Relaxed structures: KNaF2

In KNaF2, every K atom was replaced by Rb, Cs or Tl. Each began in the structure of KNaF2, and the atoms and the lattice relaxed within its symmetry.

RbNaF2 (R-3m), relaxed in PBEsol (GPAW):
{"group": "R-3m", "cell": {"a": 3.593, "c": 18.114}, "sites": [["F", "6c", 0, 0, 0.2643], ["Na", "3a", 0, 0, 0], ["Rb", "3b", 0, 0, 0.5]]}

TlNaF2 (R-3m), relaxed in PBEsol (GPAW):
{"group": "R-3m", "cell": {"a": 3.488, "c": 18.48}, "sites": [["F", "6c", 0, 0, 0.2661], ["Na", "3a", 0, 0, 0], ["Tl", "3b", 0, 0, 0.5]]}

TlNaF2 (R-3m), held on the lattice of KNaF2, relaxed in PBEsol (GPAW):
{"group": "R-3m", "cell": {"a": 3.495, "c": 17.409}, "sites": [["F", "6c", 0, 0, 0.2677], ["Na", "3a", 0, 0, 0], ["Tl", "3b", 0, 0, 0.5]]}
